Tetragonal NiPd2Zn from first principles

NiPd2Zn was modelled from NiCu2Zn (P4/mmm) by replacing Cu by Pd.

How was it computed?
Structure relaxed by PBEsol in our DFT code. Relaxed separately: the machine-learned potential MACE-MPA-0 and r2SCAN (VASP).

Computing times, on virtual CPUs of a shared Intel Xeon (Granite Rapids) server
Method | k-points | One run
PBEsol (our DFT code) | 11×11×11 | 2.6 min on 1 CPU
r2SCAN (VASP) | 11×11×11 | not given
MACE-MPA-0 | n/a | under 1 s on 1 CPU
One run is the wall time to compute the 4-atom cell from scratch, at fixed geometry with those k-points, plus any analysis of its bands, orbitals and charges, which differs between methods.

The cell's proportions changed by 51% as it relaxed. The density of states is a broadened average over interpolated bands, and can be 20% or more from the value at the Fermi level itself. Bulk NiPd2Zn was computed with parallel spins. At its relaxed geometry under PBEsol, the lower of two antiparallel starts ends within 15 meV per magnetic atom, so the true order is left open.

Where are the atoms?
data_NiPd2Zn
_symmetry_space_group_name_H-M 'P4/mmm'
_symmetry_Int_Tables_number 123
_cell_length_a 4.249
_cell_length_b 4.249
_cell_length_c 2.897
_cell_angle_alpha 90
_cell_angle_beta 90
_cell_angle_gamma 90
loop_
_atom_site_label
_atom_site_fract_x
_atom_site_fract_y
_atom_site_fract_z
Ni1 0 0 0
Pd1 0 0.5 0.5
Zn1 0.5 0.5 0

What does the calculation predict?
Formation energy (eV/atom): PBEsol gives −0.273, MACE-MPA-0 gives −0.253
Spin moment per atom (μB): PBEsol gives 0.08, r2SCAN gives 0.19
Volume per atom (Å³): PBEsol gives 13.08, MACE-MPA-0 gives 13.88, r2SCAN gives 13.40
Bulk modulus (GPa): PBEsol gives 185
Density of states at E_F (states/eV per atom): PBEsol gives 0.79, r2SCAN gives 0.62
Shear modulus (GPa): PBEsol gives 48
Debye temperature from elasticity (K): PBEsol gives 302

It has no band gap in PBEsol, and the states at the Fermi level are mainly Ni d and Pd d. With 15×15×14 k-points in place of 11×11×11, PBEsol gives a spin moment per atom of 0.00 μB.

What is known of its stability?
At 0 K, PBEsol finds no imaginary vibration at the zone centre, though MACE-MPA-0 finds almost no stiffness against one strain.